Relaxed structures from a DFT study of Mg on Sn's site in SnO2 (P42/mnm)

They can include metastable forms and reference structures, such as a clean host or a free molecule. Learned potentials proposed many of the starting structures, and made any amorphous part.

A periodic cell (MgO48Sn23), relaxed in DD-RSH-CAM:
72
Lattice="9.5187 0 0 0 9.5187 0 0 0 9.6027" pbc="T T T"
Sn 4.783 0.008 0
O 3.169 3.144 0.01
O 1.454 6.251 0.019
O 1.46 0.634 0.71
O 1.146 8.981 1.525
O 3.916 0.94 1.631
Sn 7.142 2.369 1.601
O 0.921 3.765 1.576
O 5.647 3.812 1.581
O 3.834 5.632 1.572
O 8.607 5.655 1.59
Sn 2.472 7.146 1.558
Sn 7.131 7.123 1.569
O 5.678 8.586 1.6
O 8.496 0.913 1.651
Sn 2.378 2.288 1.691
O 1.433 6.293 3.118
Sn 4.8 0.001 3.21
Sn 9.421 0.112 3.212
O 6.2 1.493 3.23
O 3.308 3.296 3.201
O 8.045 3.325 3.207
Sn 0.005 4.753 3.178
Sn 4.772 4.76 3.191
O 6.23 6.224 3.182
O 8.102 8.044 3.162
O 3.325 8.059 3.176
O 1.423 1.497 3.29
O 3.836 0.909 4.799
O 8.572 0.954 4.848
Sn 2.394 2.393 4.793
Sn 7.12 2.411 4.811
O 0.94 3.871 4.786
O 5.682 3.885 4.796
O 3.829 5.71 4.761
O 8.615 5.689 4.776
Sn 2.349 7.176 4.768
Sn 7.174 7.151 4.78
O 0.896 8.646 4.759
O 5.703 8.595 4.795
O 3.352 3.36 6.32
Sn 0.001 0.006 6.439
O 1.495 1.506 6.407
O 6.172 1.494 6.392
O 8.034 3.352 6.39
Sn 4.773 4.836 6.381
Sn 9.517 4.767 6.382
O 1.465 6.209 6.363
O 6.231 6.238 6.396
O 3.313 8.048 6.37
O 8.054 8.048 6.389
Sn 4.763 9.513 6.391
O 8.591 0.977 7.94
Sn 2.496 2.476 7.86
O 0.913 8.593 7.944
O 3.796 0.921 8.005
Sn 7.156 2.368 7.987
O 0.945 3.798 8.008
O 5.624 3.812 7.984
O 3.776 5.642 8.004
O 8.626 5.66 7.99
Sn 7.152 7.141 8.002
Sn 2.324 7.191 7.975
O 5.67 8.613 7.989
Mg 9.248 9.475 9.521
O 6.201 1.478 9.586
O 8.05 3.314 9.594
Sn 4.763 4.74 9.58
Sn 0.005 4.755 9.599
O 6.188 6.178 9.576
O 3.353 8.041 9.572
O 8.007 7.982 9.598

A periodic cell (MgO48Sn23, charge -1, net moment 1 μB), relaxed in DD-RSH-CAM:
72
Lattice="9.5187 0 0 0 9.5187 0 0 0 9.6027" pbc="T T T"
O 3.856 0.913 1.608
O 8.579 0.927 1.632
Sn 7.175 2.348 1.601
Sn 2.368 2.367 1.587
O 5.699 3.847 1.601
O 0.914 3.855 1.608
O 3.848 5.698 1.6
O 8.597 5.709 1.584
Sn 2.349 7.174 1.601
O 0.927 8.577 1.632
O 5.709 8.597 1.585
Sn 7.088 7.087 1.658
Sn 4.764 0.006 3.203
O 1.468 1.467 3.203
O 6.201 1.472 3.209
O 3.289 3.288 3.192
O 8.047 3.332 3.209
Sn 4.735 4.734 3.197
Sn 0.006 4.763 3.203
O 1.473 6.201 3.209
O 6.194 6.193 3.232
O 3.333 8.046 3.209
O 8.033 8.032 3.199
Sn 9.516 9.515 3.153
O 3.838 0.915 4.8
O 8.597 0.905 4.8
Sn 2.366 2.365 4.8
Sn 7.151 2.373 4.8
O 0.917 3.837 4.8
O 5.663 3.824 4.8
O 3.824 5.662 4.8
O 8.602 5.686 4.8
Sn 7.143 7.142 4.8
Sn 2.373 7.15 4.8
O 0.906 8.596 4.8
O 5.687 8.602 4.8
Sn 4.764 0.005 6.397
O 1.468 1.467 6.397
O 6.201 1.472 6.39
O 3.289 3.288 6.408
O 8.047 3.332 6.39
Sn 4.735 4.734 6.402
Sn 0.006 4.763 6.397
O 1.473 6.2 6.39
O 6.194 6.193 6.368
O 3.334 8.046 6.39
O 8.033 8.032 6.4
Sn 9.516 9.515 6.446
Sn 7.088 7.087 7.941
O 3.856 0.913 7.992
O 8.578 0.926 7.967
Sn 7.175 2.348 7.998
Sn 2.368 2.367 8.012
O 5.699 3.847 7.999
O 0.914 3.855 7.992
O 3.848 5.698 7.999
O 8.597 5.708 8.015
Sn 2.349 7.174 7.998
O 0.928 8.578 7.968
O 5.71 8.597 8.016
Sn 4.745 0.011 9.601
Mg 0.108 0.107 9.601
O 1.515 1.514 9.601
O 6.205 1.464 9.601
O 3.322 3.321 9.601
O 8.051 3.323 9.601
Sn 0.012 4.745 9.601
Sn 4.755 4.755 9.601
O 1.465 6.204 9.601
O 6.233 6.232 9.601
O 3.324 8.05 9.601
O 8.083 8.082 9.601

A periodic cell (MgO48Sn23, charge -2), relaxed in DD-RSH-CAM:
72
Lattice="9.5187 0 0 0 9.5187 0 0 0 9.6027" pbc="T T T"
Mg 0.002 0.002 0
Sn 4.76 0 -0.001
O 3.848 0.916 1.605
Sn 7.174 2.345 1.606
Sn 2.36 2.359 1.574
O 0.918 3.848 1.605
O 5.691 3.83 1.605
O 3.83 5.689 1.605
O 8.603 5.671 1.605
Sn 2.346 7.173 1.606
Sn 7.161 7.16 1.574
O 5.673 8.602 1.605
O 8.58 0.939 1.652
O 0.941 8.58 1.653
Sn 0.001 0 3.159
Sn 4.76 0 3.201
O 1.475 1.475 3.209
O 6.195 1.473 3.216
O 3.3 3.298 3.189
O 8.048 3.324 3.215
Sn 0.001 4.76 3.201
Sn 4.76 4.759 3.191
O 1.473 6.194 3.216
O 6.221 6.221 3.189
O 3.326 8.046 3.216
O 8.046 8.044 3.209
O 3.839 0.918 4.799
O 8.604 0.915 4.8
Sn 2.385 2.384 4.8
Sn 7.151 2.369 4.8
O 0.919 3.839 4.8
O 5.679 3.841 4.8
O 3.842 5.677 4.8
O 8.601 5.68 4.8
Sn 2.37 7.149 4.8
Sn 7.135 7.134 4.8
O 0.917 8.604 4.8
O 5.682 8.601 4.8
Sn 0.001 0 6.442
Sn 4.76 0 6.398
O 1.475 1.475 6.39
O 6.194 1.473 6.384
O 3.3 3.298 6.41
O 8.047 3.325 6.384
Sn 0.001 4.76 6.399
Sn 4.76 4.76 6.408
O 1.473 6.194 6.384
O 6.221 6.221 6.41
O 3.326 8.045 6.384
O 8.046 8.044 6.39
O 8.58 0.939 7.947
O 0.941 8.58 7.946
O 3.848 0.916 7.995
Sn 7.174 2.346 7.994
Sn 2.359 2.358 8.026
O 0.918 3.847 7.995
O 5.69 3.83 7.995
O 3.83 5.689 7.994
O 8.602 5.671 7.994
Sn 2.346 7.173 7.994
Sn 7.161 7.16 8.026
O 5.673 8.603 7.995
O 1.492 1.492 9.601
O 6.202 1.472 9.601
O 3.323 3.321 9.601
O 8.048 3.317 9.601
Sn 0.001 4.76 9.601
Sn 4.76 4.759 9.602
O 1.472 6.202 9.601
O 6.198 6.198 9.601
O 3.319 8.047 9.601
O 8.028 8.026 9.601

A periodic cell (MgO48Sn23, charge -1, net moment 1 μB), relaxed in DD-RSH-CAM:
72
Lattice="9.5187 0 0 0 9.5187 0 0 0 9.6027" pbc="T T T"
O 1.486 1.472 0.011
O 1.469 6.208 0.017
O 3.309 8.044 0.017
O 8.047 8.028 0.01
O 3.838 0.911 1.601
Sn 7.167 2.348 1.601
Sn 2.362 2.366 1.575
O 5.7 3.816 1.605
O 0.921 3.851 1.603
O 3.884 5.628 1.6
O 8.603 5.674 1.603
Sn 2.475 7.042 1.587
Sn 7.149 7.152 1.571
O 0.945 8.572 1.615
O 5.667 8.596 1.604
O 8.583 0.928 1.651
Sn 4.757 0.006 3.195
Sn 9.423 0.092 3.244
O 1.46 1.441 3.196
O 6.204 1.468 3.217
O 3.299 3.287 3.188
O 8.049 3.308 3.216
Sn 4.788 4.729 3.204
Sn 9.51 4.756 3.196
O 1.462 6.222 3.174
O 6.228 6.22 3.188
O 3.295 8.051 3.175
O 8.075 8.051 3.196
O 3.83 0.907 4.793
Sn 2.385 2.38 4.798
Sn 7.119 2.397 4.812
O 0.921 3.84 4.789
O 5.667 3.85 4.813
O 3.829 5.684 4.774
O 8.606 5.684 4.792
Sn 7.134 7.13 4.801
Sn 2.354 7.162 4.786
O 0.891 8.624 4.781
O 5.678 8.597 4.787
O 8.566 0.945 4.851
O 1.466 1.472 6.385
O 6.177 1.479 6.386
O 3.292 3.3 6.406
O 8.037 3.336 6.385
Sn 0.001 4.758 6.395
Sn 4.733 4.783 6.405
O 1.465 6.207 6.375
O 6.213 6.225 6.407
O 3.309 8.047 6.375
O 8.046 8.048 6.387
Sn 4.757 9.513 6.395
Sn 0.003 9.513 6.456
O 8.561 0.952 7.93
O 3.837 0.903 7.995
Sn 2.355 2.349 8.021
Sn 7.158 2.357 7.988
O 0.917 3.846 7.998
O 5.684 3.831 7.974
O 3.82 5.691 8.007
O 8.61 5.677 7.994
Sn 2.337 7.179 7.994
Sn 7.164 7.159 8.023
O 0.931 8.587 7.962
O 5.671 8.6 7.998
Mg 9.441 0.074 9.528
Sn 4.761 0.004 9.6
O 6.202 1.471 9.599
O 3.322 3.308 9.597
O 8.046 3.31 9.6
Sn 4.793 4.722 9.579
Sn 9.509 4.755 9.598
O 6.204 6.194 9.596

A periodic cell (MgO48Sn23, charge +1, net moment 1 μB), relaxed in HSE06:
72
Lattice="9.5187 0 0 0 9.5187 0 0 0 9.6027" pbc="T T T"
Sn 4.79 0.01 0.002
O 3.197 3.162 0.014
O 1.453 6.255 -0.001
O 1.447 0.624 0.643
O 1.141 8.977 1.476
O 3.906 0.933 1.624
O 8.484 0.923 1.649
Sn 7.133 2.384 1.609
O 0.925 3.763 1.57
O 5.646 3.811 1.599
O 3.821 5.637 1.561
O 8.613 5.66 1.589
Sn 7.137 7.117 1.567
Sn 2.459 7.154 1.561
O 5.682 8.578 1.597
Sn 2.38 2.294 1.675
O 1.418 6.312 3.125
Sn 9.436 0.097 3.183
O 6.18 1.499 3.225
O 3.306 3.3 3.199
O 8.044 3.342 3.205
Sn 0.015 4.753 3.18
Sn 4.747 4.786 3.191
O 6.227 6.227 3.187
O 8.121 8.04 3.156
O 3.313 8.067 3.183
Sn 4.801 9.511 3.211
O 1.423 1.484 3.272
O 3.825 0.896 4.804
O 8.547 0.977 4.794
Sn 2.393 2.382 4.787
Sn 7.101 2.429 4.795
O 0.951 3.866 4.796
O 5.677 3.891 4.782
O 3.814 5.72 4.783
O 8.627 5.698 4.782
Sn 2.336 7.188 4.778
Sn 7.187 7.154 4.779
O 5.715 8.593 4.806
O 0.886 8.665 4.78
O 3.354 3.344 6.319
Sn 9.45 0.09 6.37
O 1.491 1.468 6.429
O 6.181 1.487 6.389
O 8.035 3.347 6.382
Sn 4.799 4.813 6.37
Sn 9.514 4.762 6.387
O 1.448 6.236 6.399
O 6.243 6.24 6.394
O 3.294 8.056 6.403
O 8.101 8.057 6.414
Sn 4.765 9.515 6.396
O 8.616 0.987 7.946
Sn 2.499 2.479 7.878
O 3.778 0.908 8.013
Sn 7.155 2.379 7.983
O 0.947 3.792 8.009
O 5.635 3.795 7.98
O 3.808 5.585 8.003
O 8.627 5.668 7.992
Sn 2.442 7.073 7.987
Sn 7.146 7.132 8.012
O 0.905 8.573 7.994
O 5.676 8.605 7.99
Mg 9.146 0.043 9.589
O 6.213 1.474 9.583
O 8.048 3.315 9.594
Sn 4.782 4.705 9.596
Sn 0.002 4.751 9.599
O 6.188 6.168 9.579
O 3.352 8.036 9.556
O 8.036 7.986 9.59

A periodic cell (MgO48Sn23, charge +1, net moment 1 μB), relaxed in DD-RSH-CAM:
72
Lattice="9.5187 0 0 0 9.5187 0 0 0 9.6027" pbc="T T T"
O 6.217 1.48 0.005
O 3.17 3.159 0.011
O 8.056 3.304 0.006
O 1.454 6.258 0.021
O 1.273 0.68 0.814
O 3.881 0.932 1.619
O 8.496 0.881 1.62
Sn 7.052 2.488 1.586
O 0.915 3.758 1.578
O 5.599 3.858 1.576
O 3.822 5.642 1.577
O 8.6 5.648 1.587
Sn 2.474 7.143 1.562
Sn 7.122 7.11 1.562
O 5.679 8.591 1.593
O 1.107 8.989 1.569
Sn 2.383 2.311 1.699
O 1.429 6.309 3.126
O 8.11 8.082 3.144
O 6.248 1.466 3.174
O 3.307 3.304 3.204
O 8.054 3.31 3.173
Sn 0.011 4.763 3.178
Sn 4.755 4.787 3.201
O 6.233 6.235 3.183
O 3.317 8.061 3.181
Sn 4.797 9.513 3.2
Sn 0.008 0.022 3.299
O 1.416 1.494 3.297
O 3.851 0.921 4.786
O 8.595 0.935 4.832
Sn 2.396 2.401 4.794
Sn 7.136 2.396 4.791
O 0.938 3.873 4.782
O 5.691 3.869 4.773
O 3.841 5.702 4.776
O 8.612 5.697 4.766
Sn 2.38 7.147 4.787
Sn 7.175 7.163 4.78
O 0.937 8.614 4.825
O 5.71 8.604 4.784
O 3.358 3.357 6.319
O 1.503 1.506 6.407
O 6.189 1.49 6.378
O 8.037 3.34 6.378
Sn 4.798 4.815 6.38
Sn 9.514 4.769 6.38
O 1.47 6.2 6.371
O 6.235 6.234 6.389
O 3.329 8.047 6.376
O 8.06 8.053 6.391
Sn 4.771 9.514 6.386
Sn 0.003 0.017 6.455
Sn 2.499 2.484 7.862
O 0.929 8.594 7.946
O 3.804 0.932 8.005
O 8.596 0.975 7.954
Sn 7.161 2.365 7.981
O 0.94 3.794 8.007
O 5.628 3.807 7.997
O 3.777 5.643 7.986
O 8.62 5.656 7.992
Sn 7.142 7.134 7.997
Sn 2.336 7.185 7.972
O 5.676 8.621 7.988
Mg 9.287 9.373 9.418
Sn 4.784 0.007 9.596
Sn 0.015 4.761 9.595
Sn 4.726 4.766 9.564
O 6.177 6.177 9.573
O 7.998 7.976 9.6
O 3.335 8.056 9.579
